Relaxed structures: Hf2TiSe4Te2

In Hf2TiSe4Te2, one Hf atom in 6 was replaced by Y, Sb or La. All runs used one cell of 27 atoms, in which the atoms and the lattice relaxed.

Y substituting for Hf in Hf2TiSe4Te2 (C2/m), 1 in 6, relaxed in r2SCAN+D3(BJ):
27
Lattice="-2.6947 0 8.6242 -7.3477 -5.6444 -0.0966 7.3477 -5.6444 0.0966" pbc="T T T"
Ti 0.013 -7.526 0.029
Se 2.343 -7.526 1.117
Se -5.025 -5.656 1.053
Se 2.323 -3.751 1.149
Se -0.839 -9.384 1.562
Se -0.839 -5.667 1.562
Se -0.873 -1.881 1.571
Hf 1.493 -9.408 2.777
Hf 1.493 -5.643 2.777
Hf 1.451 -1.881 2.782
Te -3.192 -3.839 3.806
Te -3.226 -7.526 3.861
Te 4.156 -5.568 3.902
Te 0.385 -7.526 4.649
Te -6.833 -5.638 4.656
Te 0.514 -3.77 4.752
Y -4.248 -1.881 5.831
Hf -4.161 -9.4 5.852
Hf -4.161 -5.651 5.852
Se -1.819 -9.412 7.05
Se -1.819 -5.639 7.05
Se -1.775 -1.881 7.136
Se -5.006 -7.526 7.49
Se -5.024 -3.884 7.585
Se 2.323 -5.524 7.681
Ti -2.691 -3.755 8.603
Ti -2.691 -0.008 8.603

Y substituting for Hf in Hf2TiSe4Te2 (C2/m), 1 in 6, relaxed in rVV10:
27
Lattice="-2.6525 0 8.6837 -7.3587 -5.7183 -0.1367 7.3587 -5.7183 0.1367" pbc="T T T"
Ti 0.004 -7.624 0.061
Se -4.992 -5.73 1.017
Se 2.38 -7.624 1.115
Se 2.367 -3.8 1.154
Se -0.858 -9.506 1.588
Se -0.858 -5.743 1.588
Se -0.892 -1.906 1.591
Hf 1.517 -9.535 2.807
Hf 1.517 -5.714 2.807
Hf 1.464 -1.906 2.795
Te -3.153 -3.881 3.815
Te -3.187 -7.624 3.874
Te 4.206 -5.649 3.951
Te 0.394 -7.624 4.708
Te -6.842 -5.71 4.666
Te 0.517 -3.821 4.802
Hf -4.136 -9.52 5.889
Hf -4.136 -5.729 5.889
Y -4.228 -1.906 5.86
Se -1.759 -9.54 7.088
Se -1.759 -5.709 7.088
Se -1.713 -1.906 7.165
Se -5.011 -7.624 7.543
Se -5.021 -3.929 7.643
Se 2.338 -5.602 7.78
Ti -2.646 -3.805 8.644
Ti -2.646 -0.007 8.644

Sb substituting for Hf in Hf2TiSe4Te2 (C2/m), 1 in 6, relaxed in r2SCAN+D3(BJ):
27
Lattice="-2.6918 0 8.6779 -7.3071 -5.6439 -0.0877 7.3071 -5.6439 0.0877" pbc="T T T"
Ti -0.004 -7.525 0.026
Ti -0.019 -3.762 0.003
Ti 7.288 -5.645 0.09
Se 2.334 -7.525 1.142
Se -4.973 -5.671 1.067
Se 2.334 -3.736 1.154
Se -0.877 -9.384 1.577
Se -0.877 -5.667 1.577
Se -0.873 -1.881 1.603
Hf 1.458 -9.428 2.748
Hf 1.458 -5.622 2.748
Hf 1.451 -1.881 2.791
Te -3.184 -7.525 3.926
Te 4.113 -5.521 3.945
Te -3.194 -3.886 3.857
Te 0.436 -7.525 4.675
Te -6.8 -5.634 4.687
Te 0.507 -3.773 4.775
Sb -4.162 -1.881 5.716
Hf -4.148 -9.383 5.92
Hf -4.148 -5.668 5.92
Se -1.813 -9.404 7.129
Se -1.813 -5.647 7.129
Se -1.827 -1.881 7.188
Se -5.015 -7.525 7.56
Se -4.976 -3.816 7.59
Se 2.331 -5.59 7.677

Sb substituting for Hf in Hf2TiSe4Te2 (C2/m), 1 in 6, relaxed in rVV10:
27
Lattice="-2.6135 0 8.752 -7.3003 -5.729 -0.1523 7.3003 -5.729 0.1523" pbc="T T T"
Ti -0.011 -7.639 0.055
Se -4.929 -5.759 1.023
Se 2.381 -7.639 1.147
Se 2.372 -3.79 1.175
Se -0.882 -9.515 1.601
Se -0.882 -5.762 1.601
Se -0.897 -1.91 1.627
Hf 1.492 -9.567 2.787
Hf 1.492 -5.71 2.787
Hf 1.457 -1.91 2.811
Te -3.127 -3.96 3.841
Te -3.138 -7.639 3.942
Te 4.173 -5.589 3.993
Te 0.428 -7.639 4.725
Te -6.773 -5.713 4.693
Te 0.527 -3.835 4.845
Sb -4.109 -1.91 5.722
Hf -4.09 -9.528 5.969
Hf -4.09 -5.75 5.969
Se -1.716 -9.556 7.179
Se -1.716 -5.721 7.179
Se -1.707 -1.91 7.259
Se -4.976 -7.639 7.619
Se -4.944 -3.904 7.685
Se 2.356 -5.644 7.837
Ti -2.64 -3.816 8.729
Ti 4.661 -5.733 8.881

La substituting for Hf in Hf2TiSe4Te2 (C2/m), 1 in 6, relaxed in r2SCAN+D3(BJ):
27
Lattice="-2.6353 0 8.6488 -7.3777 -5.6993 -0.1559 7.3777 -5.6993 0.1559" pbc="T T T"
Ti 0.058 -7.599 0.015
Se -5.039 -5.731 1.01
Se 2.383 -7.599 1.119
Se 2.339 -3.768 1.165
Se -0.793 -9.455 1.556
Se -0.793 -5.744 1.556
Se -0.852 -1.9 1.58
Hf 1.534 -9.51 2.766
Hf 1.534 -5.689 2.766
Hf 1.448 -1.9 2.81
Te -3.236 -7.599 3.826
Te -3.196 -3.896 3.789
Te 4.181 -5.603 3.945
Te 0.288 -7.599 4.519
Te -6.789 -5.684 4.63
Te 0.588 -3.815 4.786
Hf -4.106 -9.458 5.853
Hf -4.106 -5.74 5.853
La 2.961 -7.599 6.062
Se -1.753 -9.504 7.052
Se -1.753 -5.695 7.052
Se -1.759 -1.9 7.18
Se -4.92 -7.599 7.513
Se -4.959 -4.075 7.699
Se 2.419 -5.424 7.855
Ti -9.977 -5.683 8.484
Ti -2.599 -3.816 8.64

La substituting for Hf in Hf2TiSe4Te2 (C2/m), 1 in 6, relaxed in rVV10:
27
Lattice="-2.5928 0 8.7125 -7.3846 -5.7731 -0.1954 7.3846 -5.7731 0.1954" pbc="T T T"
Ti 0.049 -7.698 0.05
Se -5.005 -5.806 0.978
Se 2.419 -7.698 1.119
Se 2.379 -3.816 1.174
Se -0.814 -9.576 1.583
Se -0.814 -5.819 1.583
Se -0.878 -1.924 1.599
Hf 1.557 -9.635 2.799
Hf 1.557 -5.76 2.799
Hf 1.447 -1.924 2.824
Te -3.202 -7.698 3.843
Te -3.152 -3.948 3.792
Te 4.233 -5.674 3.988
Te 0.304 -7.698 4.587
Te -6.8 -5.755 4.642
Te 0.584 -3.867 4.838
Hf -4.084 -9.577 5.895
Hf -4.084 -5.818 5.895
La 3.014 -7.698 6.125
Se -1.693 -9.63 7.094
Se -1.693 -5.765 7.094
Se -1.683 -1.924 7.221
Se -4.93 -7.698 7.569
Se -4.954 -4.114 7.757
Se 2.431 -5.508 7.952
Ti -9.936 -5.75 8.49
Ti -2.551 -3.872 8.685
